GeInSb3Te7 (P3m1)

GeInSb3Te7 was built from GeBiSb3Te7 (P3m1; itself made from GeSb4Te7 by substitution) by replacing Bi by In.

VASP relaxed the cell in rev-vdW-DF2, with PBE PAW potentials (Ge_d, In_d, Sb, Te), a 500 eV cutoff, Gaussian smearing of 0.1 eV. That geometry also served for r2SCAN+rVV10 (VASP).

Computing times, on virtual CPUs of a shared server
Method | k-points | One run
rev-vdW-DF2 (VASP) | 8×8×1 | 2.8 min on 4 CPUs
r2SCAN+rVV10 (VASP) | 8×8×1 | 19 min on 4 CPUs
One run is the wall time to compute the 12-atom cell from scratch, at fixed geometry with those k-points, plus any analysis of its bands, orbitals and charges, which differs between methods.

The density of states is a broadened average over interpolated bands, and can be 20% or more from the value at the Fermi level itself.

Method | Formation energy (eV/atom) | Volume per atom (Å³) | Density of states within 0.4 eV of E_F (states/eV per atom)
rev-vdW-DF2 | −0.148 | 31.34 | 0.21
r2SCAN+rVV10 | n/a | n/a | 0.16

It has no band gap in rev-vdW-DF2.

The crystal is trigonal (P3m1). Its primitive cell in extended XYZ format, in Å:
12
Lattice="-4.2986 0 0 2.1493 -3.7227 0 0 0 23.503" pbc="T T T"
Ge 0 0 11.729
Sb -2.149 -1.241 21.585
Sb 0 -2.482 8.03
Sb -2.149 -1.241 15.437
Te 0 -2.482 19.863
Te -2.149 -1.241 3.538
Te 0 0 17.171
Te -2.149 -1.241 10.073
Te 0 -2.482 13.443
Te 0 0 0.072
Te 0 0 6.317
In 0 -2.482 2.007